Relaxed structures: Sn3Si

Biaxial strain was applied to Sn3Si in the (0001) plane. Positive strain is tensile. The atoms and the rest of the lattice relaxed, so that the only stress is the imposed one.

Sn3Si (P3m1), -1% biaxial strain in the (0001) plane, relaxed in PBE (Quantum ESPRESSO):
{"group": "P3m1", "cell": {"a": 4.43, "c": 22.292}, "sites": [["Si", "1a", 0, 0, 0.0245], ["Si", "1a", 0, 0, 0.691], ["Si", "1b", "1/3", "2/3", 0.1801], ["Sn", "1a", 0, 0, 0.1435], ["Sn", "1a", 0, 0, 0.3484], ["Sn", "1a", 0, 0, 0.4762], ["Sn", "1a", 0, 0, 0.8093], ["Sn", "1b", "1/3", "2/3", 0.2982], ["Sn", "1b", "1/3", "2/3", 0.526], ["Sn", "1b", "1/3", "2/3", 0.6551], ["Sn", "1b", "1/3", "2/3", 0.8595], ["Sn", "1b", "1/3", "2/3", 0.9882]]}

Sn3Si (P3m1), -2% biaxial strain in the (0001) plane, relaxed in PBE (Quantum ESPRESSO):
{"group": "P3m1", "cell": {"a": 4.385, "c": 22.416}, "sites": [["Si", "1a", 0, 0, 0.0251], ["Si", "1a", 0, 0, 0.6915], ["Si", "1b", "1/3", "2/3", 0.1803], ["Sn", "1a", 0, 0, 0.1432], ["Sn", "1a", 0, 0, 0.3485], ["Sn", "1a", 0, 0, 0.4755], ["Sn", "1a", 0, 0, 0.8089], ["Sn", "1b", "1/3", "2/3", 0.2974], ["Sn", "1b", "1/3", "2/3", 0.5263], ["Sn", "1b", "1/3", "2/3", 0.6544], ["Sn", "1b", "1/3", "2/3", 0.8604], ["Sn", "1b", "1/3", "2/3", 0.9885]]}

Sn3Si (P3m1), -3% biaxial strain in the (0001) plane, relaxed in PBE (Quantum ESPRESSO):
{"group": "P3m1", "cell": {"a": 4.341, "c": 22.63}, "sites": [["Si", "1a", 0, 0, 0.0257], ["Si", "1a", 0, 0, 0.6924], ["Si", "1b", "1/3", "2/3", 0.18], ["Sn", "1a", 0, 0, 0.1424], ["Sn", "1a", 0, 0, 0.3488], ["Sn", "1a", 0, 0, 0.4747], ["Sn", "1a", 0, 0, 0.808], ["Sn", "1b", "1/3", "2/3", 0.2955], ["Sn", "1b", "1/3", "2/3", 0.5278], ["Sn", "1b", "1/3", "2/3", 0.6547], ["Sn", "1b", "1/3", "2/3", 0.8614], ["Sn", "1b", "1/3", "2/3", 0.9886]]}

Sn3Si (P3m1), -3% biaxial strain in the (0001) plane, other dimensions held, relaxed in PBE (Quantum ESPRESSO):
{"group": "P3m1", "cell": {"a": 4.341, "c": 22.207}, "sites": [["Si", "1a", 0, 0, 0.0252], ["Si", "1a", 0, 0, 0.6914], ["Si", "1b", "1/3", "2/3", 0.1801], ["Sn", "1a", 0, 0, 0.1432], ["Sn", "1a", 0, 0, 0.3487], ["Sn", "1a", 0, 0, 0.4753], ["Sn", "1a", 0, 0, 0.8086], ["Sn", "1b", "1/3", "2/3", 0.2971], ["Sn", "1b", "1/3", "2/3", 0.5266], ["Sn", "1b", "1/3", "2/3", 0.6543], ["Sn", "1b", "1/3", "2/3", 0.8608], ["Sn", "1b", "1/3", "2/3", 0.9886]]}
